Relaxed structures: KAg2PS4

In KAg2PS4, every S atom was replaced by O, Se or Te. Each began in the structure of KAg2PS4, and the atoms and the lattice relaxed within its symmetry.

KAg2PS4 (I-42m), relaxed in HSE06:
{"group": "I-42m", "cell": {"a": 6.621, "c": 8.471}, "sites": [["Ag", "4d", 0, 0.5, 0.25], ["K", "2a", 0, 0, 0], ["P", "2b", 0, 0, 0.5], ["S", "8i", 0.1806, 0.1806, 0.3631]]}

KAg2PS4 (I-42m), relaxed in r2SCAN+D4:
{"group": "I-42m", "cell": {"a": 6.621, "c": 8.108}, "sites": [["Ag", "4d", 0, 0.5, 0.25], ["K", "2a", 0, 0, 0], ["P", "2b", 0, 0, 0.5], ["S", "8i", 0.1819, 0.1819, 0.3588]]}

KAg2PS4 (I-42m), relaxed in CAM-B3LYP+SOC:
{"group": "I-42m", "cell": {"a": 6.621, "c": 8.687}, "sites": [["Ag", "4d", 0, 0.5, 0.25], ["K", "2a", 0, 0, 0], ["P", "2b", 0, 0, 0.5], ["S", "8i", 0.1804, 0.1804, 0.3663]]}

KAg2PO4 (I-42m), unstable to distortion according to a learned potential, relaxed in HSE06:
{"group": "I-42m", "cell": {"a": 5.786, "c": 7.068}, "sites": [["Ag", "4d", 0, 0.5, 0.25], ["K", "2a", 0, 0, 0], ["O", "8i", 0.1556, 0.1556, 0.3752], ["P", "2b", 0, 0, 0.5]]}

KAg2PO4 (I-42m), unstable to distortion according to a learned potential, relaxed in r2SCAN+D4:
{"group": "I-42m", "cell": {"a": 5.788, "c": 6.758}, "sites": [["Ag", "4d", 0, 0.5, 0.25], ["K", "2a", 0, 0, 0], ["O", "8i", 0.1561, 0.1561, 0.3701], ["P", "2b", 0, 0, 0.5]]}

KAg2PO4 (I-42m), unstable to distortion according to a learned potential, relaxed in CAM-B3LYP+SOC:
{"group": "I-42m", "cell": {"a": 5.743, "c": 7.178}, "sites": [["Ag", "4d", 0, 0.5, 0.25], ["K", "2a", 0, 0, 0], ["O", "8i", 0.1562, 0.1562, 0.3774], ["P", "2b", 0, 0, 0.5]]}

KAg2PSe4 (I-42m), relaxed in HSE06:
{"group": "I-42m", "cell": {"a": 6.956, "c": 8.818}, "sites": [["Ag", "4d", 0, 0.5, 0.25], ["K", "2a", 0, 0, 0], ["P", "2b", 0, 0, 0.5], ["Se", "8i", 0.1856, 0.1856, 0.358]]}

KAg2PSe4 (I-42m), relaxed in PBEsol:
{"group": "I-42m", "cell": {"a": 6.847, "c": 8.608}, "sites": [["Ag", "4d", 0, 0.5, 0.25], ["K", "2a", 0, 0, 0], ["P", "2b", 0, 0, 0.5], ["Se", "8i", 0.1898, 0.1898, 0.3541]]}

KAg2PSe4 (I-42m), relaxed in r2SCAN+D4:
{"group": "I-42m", "cell": {"a": 6.961, "c": 8.437}, "sites": [["Ag", "4d", 0, 0.5, 0.25], ["K", "2a", 0, 0, 0], ["P", "2b", 0, 0, 0.5], ["Se", "8i", 0.1871, 0.1871, 0.3538]]}

KAg2PSe4 (I-42m), relaxed in CAM-B3LYP+SOC:
{"group": "I-42m", "cell": {"a": 6.945, "c": 9.095}, "sites": [["Ag", "4d", 0, 0.5, 0.25], ["K", "2a", 0, 0, 0], ["P", "2b", 0, 0, 0.5], ["Se", "8i", 0.1855, 0.1855, 0.3618]]}

KAg2PTe4 (I-42m), unstable to distortion according to a learned potential, relaxed in HSE06:
{"group": "I-42m", "cell": {"a": 7.369, "c": 9.707}, "sites": [["Ag", "4d", 0, 0.5, 0.25], ["K", "2a", 0, 0, 0], ["P", "2b", 0, 0, 0.5], ["Te", "8i", 0.1932, 0.1932, 0.3544]]}

KAg2PTe4 (I-42m), unstable to distortion according to a learned potential, relaxed in PBEsol:
{"group": "I-42m", "cell": {"a": 7.252, "c": 9.507}, "sites": [["Ag", "4d", 0, 0.5, 0.25], ["K", "2a", 0, 0, 0], ["P", "2b", 0, 0, 0.5], ["Te", "8i", 0.1975, 0.1975, 0.3508]]}

KAg2PTe4 (I-42m), unstable to distortion according to a learned potential, relaxed in r2SCAN+D4:
{"group": "I-42m", "cell": {"a": 7.39, "c": 9.288}, "sites": [["Ag", "4d", 0, 0.5, 0.25], ["K", "2a", 0, 0, 0], ["P", "2b", 0, 0, 0.5], ["Te", "8i", 0.1951, 0.1951, 0.3504]]}

KAg2PTe4 (I-42m), unstable to distortion according to a learned potential, relaxed in CAM-B3LYP+SOC:
{"group": "I-42m", "cell": {"a": 7.341, "c": 10.178}, "sites": [["Ag", "4d", 0, 0.5, 0.25], ["K", "2a", 0, 0, 0], ["P", "2b", 0, 0, 0.5], ["Te", "8i", 0.1938, 0.1938, 0.3597]]}

KAg2PSe4 (I-42m), held on the lattice of KAg2PS4, relaxed in HSE06:
{"group": "I-42m", "cell": {"a": 6.621, "c": 8.471}, "sites": [["Ag", "4d", 0, 0.5, 0.25], ["K", "2a", 0, 0, 0], ["P", "2b", 0, 0, 0.5], ["Se", "8i", 0.1935, 0.1935, 0.359]]}

KAg2PSe4 (I-42m), held on the lattice of KAg2PS4, relaxed in PBEsol:
{"group": "I-42m", "cell": {"a": 6.502, "c": 8.288}, "sites": [["Ag", "4d", 0, 0.5, 0.25], ["K", "2a", 0, 0, 0], ["P", "2b", 0, 0, 0.5], ["Se", "8i", 0.1981, 0.1981, 0.3573]]}

KAg2PSe4 (I-42m), held on the lattice of KAg2PS4, relaxed in r2SCAN+D4:
{"group": "I-42m", "cell": {"a": 6.621, "c": 8.109}, "sites": [["Ag", "4d", 0, 0.5, 0.25], ["K", "2a", 0, 0, 0], ["P", "2b", 0, 0, 0.5], ["Se", "8i", 0.1951, 0.1951, 0.3558]]}

KAg2PSe4 (I-42m), held on the lattice of KAg2PS4, relaxed in CAM-B3LYP+SOC:
{"group": "I-42m", "cell": {"a": 6.621, "c": 8.686}, "sites": [["Ag", "4d", 0, 0.5, 0.25], ["K", "2a", 0, 0, 0], ["P", "2b", 0, 0, 0.5], ["Se", "8i", 0.1932, 0.1932, 0.3622]]}
